Relaxed structures: InGa5N6

Biaxial strain was applied to InGa5N6 in the (001) plane. Positive strain is tensile. Indices refer to the conventional cell of the ordered crystal (Cm). The atoms and the rest of the lattice relaxed, so that the only stress is the imposed one.

InGa5N6 (Cm), -1.5% biaxial strain in the (001) plane, relaxed in PBEsol (Quantum ESPRESSO):
{"group": "Cm", "cell": {"a": 11.776, "b": 3.184, "c": 7.805, "beta": 105.04}, "sites": [["Ga", "2a", 0.0567, 0.5, 0.1164], ["Ga", "2a", 0.1137, 0.5, 0.7193], ["Ga", "2a", 0.2199, 0, 0.4403], ["Ga", "2a", 0.2744, 0, 0.0629], ["Ga", "2a", 0.4453, 0.5, 0.3856], ["In", "2a", 0.3902, 0.5, 0.7799], ["N", "2a", 0.0213, 0, 0.6405], ["N", "2a", 0.071, 0, 0.2629], ["N", "2a", 0.1774, 0.5, 0.982], ["N", "2a", 0.2297, 0.5, 0.5838], ["N", "2a", 0.3465, 0, 0.3199], ["N", "2a", 0.4039, 0, 0.9565]]}

InGa5N6 (Cm), -1.5% biaxial strain in the (001) plane, other dimensions held, relaxed in PBEsol (Quantum ESPRESSO):
{"group": "Cm", "cell": {"a": 11.776, "b": 3.184, "c": 7.713, "beta": 105.05}, "sites": [["Ga", "2a", 0.0566, 0.5, 0.1161], ["Ga", "2a", 0.1136, 0.5, 0.7194], ["Ga", "2a", 0.2197, 0, 0.4401], ["Ga", "2a", 0.2743, 0, 0.0628], ["Ga", "2a", 0.4452, 0.5, 0.3851], ["In", "2a", 0.39, 0.5, 0.7793], ["N", "2a", 0.0219, 0, 0.6412], ["N", "2a", 0.0708, 0, 0.2625], ["N", "2a", 0.1778, 0.5, 0.9828], ["N", "2a", 0.2294, 0.5, 0.5834], ["N", "2a", 0.3469, 0, 0.321], ["N", "2a", 0.4037, 0, 0.9564]]}
